Relaxed structures: Cd2SSe

Films of Cd2SSe with (110) faces were cut to different thicknesses. Each has the bulk's composition, and bare surfaces. Indices refer to the conventional cell of the ordered crystal (P4/mmm). On the cubic axes of the simpler crystal in which S and Se aren't told apart, (110) is of the type {100}. The in-plane lattice was held at the bulk's, and all atoms relaxed.

Cd2SSe (P4/mmm), relaxed in PBEsol (Quantum ESPRESSO):
{"group": "P4/mmm", "cell": {"a": 3.906, "c": 5.529}, "sites": [["Cd", "1a", 0, 0, 0], ["Cd", "1d", 0.5, 0.5, 0.5], ["S", "1b", 0, 0, 0.5], ["Se", "1c", 0.5, 0.5, 0]]}

The (110) surface of Cd2SSe (P4/mmm), 5.5 Å film, relaxed in PBEsol (Quantum ESPRESSO):
8
Lattice="5.5291 0 0 0 5.5239 0 0 0 15.7627" pbc="T T F"
Se 0 0 6.257
S 2.765 2.762 6.468
Cd 2.765 0 6.722
Cd 0 2.762 6.77
Cd 0 0 8.993
Cd 2.765 2.762 9.041
S 2.765 0 9.295
Se 0 2.762 9.506

The (110) surface of Cd2SSe (P4/mmm), 5.5 Å film, relaxed in LDA (CP2K):
8
Lattice="5.497 0 0 0 5.491 0 0 0 15.7627" pbc="T T F"
Se 0 0 6.27
S 2.748 2.745 6.481
Cd 2.748 0 6.715
Cd 0 2.745 6.775
Cd 0 0 8.988
Cd 2.748 2.745 9.047
S 2.748 0 9.281
Se 0 2.745 9.493

The (110) surface of Cd2SSe (P4/mmm), 8.3 Å film, relaxed in PBEsol (Quantum ESPRESSO):
12
Lattice="5.5291 0 0 0 5.5239 0 0 0 18.5254" pbc="T T F"
Se 0 0 6.363
Cd 0 2.762 6.539
S 2.765 2.762 6.56
Cd 2.765 0 6.671
Cd 0 0 9.263
S 2.765 0 9.263
Se 0 2.762 9.263
Cd 2.765 2.762 9.263
Cd 2.765 0 11.854
Cd 0 2.762 11.986
S 2.765 2.762 11.965
Se 0 0 12.163

The (110) surface of Cd2SSe (P4/mmm), 8.3 Å film, relaxed in LDA (CP2K):
12
Lattice="5.497 0 0 0 5.491 0 0 0 18.5254" pbc="T T F"
Se 0 0 6.4
Cd 0 2.745 6.542
S 2.748 2.745 6.577
Cd 2.748 0 6.67
Cd 0 0 9.263
S 2.748 0 9.263
Se 0 2.745 9.263
Cd 2.748 2.745 9.263
Cd 2.748 0 11.855
S 2.748 2.745 11.948
Cd 0 2.745 11.983
Se 0 0 12.125

The (110) surface of Cd2SSe (P4/mmm), 11.1 Å film, relaxed in PBEsol (Quantum ESPRESSO):
16
Lattice="5.5291 0 0 0 5.5239 0 0 0 21.2881" pbc="T T F"
Se 0 0 6.268
Cd 0 2.762 6.617
S 2.765 2.762 6.56
Cd 2.765 0 6.722
Cd 0 0 9.072
Cd 2.765 2.762 9.21
S 2.765 0 9.316
Se 0 2.762 9.344
Se 0 0 11.944
S 2.765 2.762 11.973
Cd 2.765 0 12.078
Cd 0 2.762 12.216
Cd 2.765 2.762 14.566
Cd 0 0 14.671
S 2.765 0 14.728
Se 0 2.762 15.02

The (110) surface of Cd2SSe (P4/mmm), 11.1 Å film, relaxed in LDA (CP2K):
16
Lattice="5.497 0 0 0 5.491 0 0 0 21.2881" pbc="T T F"
Se 0 0 6.303
Cd 0 2.745 6.627
S 2.748 2.745 6.588
Cd 2.748 0 6.731
Cd 0 0 9.085
Cd 2.748 2.745 9.223
S 2.748 0 9.326
Se 0 2.745 9.347
Se 0 0 11.941
S 2.748 2.745 11.962
Cd 2.748 0 12.065
Cd 0 2.745 12.203
Cd 2.748 2.745 14.557
Cd 0 0 14.661
S 2.748 0 14.7
Se 0 2.745 14.985

The (110) surface of Cd2SSe (P4/mmm), 13.8 Å film, relaxed in PBEsol (Quantum ESPRESSO):
20
Lattice="5.5291 0 0 0 5.5239 0 0 0 24.0508" pbc="T T F"
Se 0 0 6.304
Cd 0 2.762 6.542
S 2.765 2.762 6.573
Cd 2.765 0 6.734
Cd 0 0 9.14
S 2.765 0 9.328
Se 0 2.762 9.267
Cd 2.765 2.762 9.251
Se 0 0 12.025
Cd 2.765 0 12.025
Cd 0 2.762 12.025
S 2.765 2.762 12.025
S 2.765 0 14.723
Se 0 2.762 14.783
Cd 2.765 2.762 14.8
Cd 0 0 14.911
Cd 2.765 0 17.317
Cd 0 2.762 17.508
S 2.765 2.762 17.478
Se 0 0 17.747

The (110) surface of Cd2SSe (P4/mmm), 13.8 Å film, relaxed in LDA (CP2K):
20
Lattice="5.497 0 0 0 5.491 0 0 0 24.0508" pbc="T T F"
Se 0 0 6.351
Cd 0 2.745 6.562
S 2.748 2.745 6.608
Cd 2.748 0 6.753
Cd 0 0 9.158
S 2.748 0 9.345
Se 0 2.745 9.28
Cd 2.748 2.745 9.269
Se 0 0 12.025
Cd 2.748 0 12.025
Cd 0 2.745 12.025
S 2.748 2.745 12.025
S 2.748 0 14.705
Se 0 2.745 14.771
Cd 2.748 2.745 14.782
Cd 0 0 14.893
Cd 2.748 0 17.297
S 2.748 2.745 17.443
Cd 0 2.745 17.489
Se 0 0 17.7
